YGa2N3 (Cmcm)

YGa2N3 was derived from YSc2N3 (Cmcm; itself made from ScN by substitution) by replacing Sc by Ga.

Method
PBE: plane-wave DFT, gave the structure
HSE06: hybrid DFT, at the PBE geometry
MACE-MPA-0: machine-learned potential, relaxed for itself

Computing times, on virtual CPUs of a shared Intel Xeon (Granite Rapids) server
Method | k-points | One run
PBE | 5×5×5 | 34 s on 1 CPU
r2SCAN | 5×5×5 | 46 s on 1 CPU
HSE06 | 3×3×3 | 4 min on 1 CPU
MACE-MPA-0 | n/a | under 1 s on 1 CPU
One run is the wall time to compute the 12-atom cell from scratch, at fixed geometry with those k-points, plus any analysis of its bands, orbitals and charges, which differs between methods.

A machine-learned potential finds that this structure, once disturbed, distorts and gains at least 292 meV per atom.

Structure
The crystal is orthorhombic (Cmcm). Its primitive cell in extended XYZ format, in Å:
12
Lattice="2.3555 -6.3582 0 2.3555 6.3582 0 0 0 4.7339" pbc="T T T"
N 2.356 -1.05 1.183
N 2.356 5.173 3.55
N 2.356 2.961 1.183
N 2.356 1.05 3.55
N 2.356 -2.961 3.55
N 2.356 -5.173 1.183
Ga 2.356 1.017 1.183
Ga 2.356 -1.017 3.55
Ga 2.356 -3.177 1.183
Ga 2.356 3.177 3.55
Y 2.356 -5.201 3.55
Y 2.356 5.201 1.183

Properties
Band gap (eV): PBE gives 0.66, HSE06 gives 1.73
Formation energy (eV/atom): PBE gives −0.437, MACE-MPA-0 gives −0.493
Volume per atom (Å³): PBE gives 11.82, MACE-MPA-0 gives 11.95
Harmonic-mean electron mass (m_e): PBE gives 0.147
Harmonic-mean hole mass (m_e): PBE gives 0.28
Highest TO phonon at Γ (cm⁻¹): PBE gives 715, MACE-MPA-0 gives 660

In PBE the gap is direct; the valence edge is mainly N p; the conduction edge is mainly Ga s. r2SCAN in a DFT program disagrees on the harmonic-mean electron mass, giving 0.407 m_e.

Stability
At 0 K, PBE finds it unstable, with imaginary vibration at the zone centre (down to 280i cm⁻¹).